Relaxed structures: AuSnAs

The outermost plane of Au on both faces of a (11-20) film of AuSnAs was replaced by Li, Ag or Hg. The film has 12 atoms in its cell. They relaxed, at the in-plane lattice that an earlier step gave it.

A (11-20) film of AuSnAs, about 8 Å thick (on the ordered crystal's own axes), relaxed in PBEsol:
12
Lattice="4.8635 0 0 0 6.7638 0 0 0 18.8572" pbc="T T F"
Sn 1.362 1.035 6.556
As 3.696 5.787 6.625
Au 4.845 3.471 6.666
As 3.33 2.092 8.246
Sn 1.894 4.582 8.349
Au 0.021 6.706 8.732
Au 0.021 3.324 10.125
Sn 1.894 1.2 10.508
As 3.33 5.474 10.612
Au 4.845 0.089 12.191
As 3.696 2.405 12.232
Sn 1.362 4.417 12.301

A (11-20) film of AuSnAs, about 8 Å thick (on the ordered crystal's own axes), relaxed in r2SCAN:
12
Lattice="4.8635 0 0 0 6.7638 0 0 0 18.8572" pbc="T T F"
Sn 1.53 1.098 6.483
Au 0.008 3.425 6.534
As 3.567 5.686 6.588
As 3.297 2.167 8.275
Sn 1.845 4.555 8.376
Au 0.037 6.742 8.539
Au 0.037 3.36 10.318
Sn 1.845 1.173 10.482
As 3.297 5.549 10.582
Au 0.008 0.043 12.324
As 3.567 2.304 12.269
Sn 1.53 4.48 12.374

A (11-20) film of AuSnAs, about 8 Å thick (on the ordered crystal's own axes), with Li for the outermost Au, relaxed in PBEsol:
12
Lattice="4.8635 0 0 0 6.7638 0 0 0 18.7446" pbc="T T F"
Sn 1.354 0.794 6.505
Li 0.046 3.685 6.571
As 3.446 5.822 6.621
As 3.371 2.194 7.977
Sn 2.059 4.564 8.646
Au 0.009 6.614 8.718
Au 0.009 3.232 10.027
Sn 2.059 1.182 10.098
As 3.371 5.576 10.767
As 3.446 2.44 12.124
Li 0.046 0.303 12.174
Sn 1.354 4.176 12.24

A (11-20) film of AuSnAs, about 8 Å thick (on the ordered crystal's own axes), with Li for the outermost Au, relaxed in r2SCAN:
12
Lattice="4.8635 0 0 0 6.7638 0 0 0 18.7446" pbc="T T F"
Li 4.669 3.508 6.199
Sn 1.669 0.99 6.375
As 3.344 5.684 6.583
As 3.411 2.245 8.087
Au 0.091 6.706 8.386
Sn 1.965 4.539 8.658
Sn 1.965 1.158 10.086
Au 0.091 3.325 10.359
As 3.411 5.627 10.657
As 3.344 2.302 12.162
Sn 1.669 4.372 12.37
Li 4.669 0.126 12.545

A (11-20) film of AuSnAs, about 8 Å thick (on the ordered crystal's own axes), with Ag for the outermost Au, relaxed in PBEsol:
12
Lattice="4.8635 0 0 0 6.7638 0 0 0 18.7446" pbc="T T F"
Sn 1.482 1.001 6.5
Ag 4.86 3.466 6.501
As 3.566 5.773 6.58
As 3.347 2.139 8.193
Sn 1.877 4.575 8.373
Au 0.015 6.718 8.599
Au 0.015 3.336 10.146
Sn 1.877 1.194 10.372
As 3.347 5.521 10.552
Ag 4.86 0.085 12.244
As 3.566 2.391 12.165
Sn 1.482 4.383 12.245

A (11-20) film of AuSnAs, about 8 Å thick (on the ordered crystal's own axes), with Ag for the outermost Au, relaxed in r2SCAN:
12
Lattice="4.8635 0 0 0 6.7638 0 0 0 18.7446" pbc="T T F"
Sn 1.596 1.033 6.398
Ag 0.014 3.434 6.382
As 3.473 5.703 6.547
As 3.302 2.187 8.178
Sn 1.858 4.561 8.42
Au 0.043 6.755 8.439
Sn 1.858 1.18 10.324
Au 0.043 3.373 10.305
As 3.302 5.569 10.567
As 3.473 2.321 12.198
Sn 1.596 4.415 12.346
Ag 0.014 0.052 12.363

A (11-20) film of AuSnAs, about 8 Å thick (on the ordered crystal's own axes), with Hg for the outermost Au, relaxed in PBEsol:
12
Lattice="4.8635 0 0 0 6.7638 0 0 0 18.7446" pbc="T T F"
Hg 0.112 3.506 6.151
Sn 1.367 0.861 6.46
As 3.598 5.869 6.555
As 3.301 2.122 8.107
Sn 1.926 4.601 8.476
Au 4.844 6.714 8.677
Au 4.844 3.332 10.068
Sn 1.926 1.219 10.268
As 3.301 5.504 10.637
As 3.598 2.487 12.189
Sn 1.367 4.243 12.285
Hg 0.112 0.124 12.594

A (11-20) film of AuSnAs, about 8 Å thick (on the ordered crystal's own axes), with Hg for the outermost Au, relaxed in r2SCAN:
12
Lattice="4.8635 0 0 0 6.7638 0 0 0 18.7446" pbc="T T F"
Hg 0.116 3.484 5.982
Sn 1.496 0.929 6.375
As 3.505 5.768 6.533
As 3.26 2.158 8.113
Sn 1.889 4.586 8.506
Au 0.019 6.748 8.493
Sn 1.889 1.204 10.239
Au 0.019 3.366 10.252
As 3.26 5.54 10.632
As 3.505 2.386 12.212
Sn 1.496 4.311 12.369
Hg 0.116 0.102 12.762
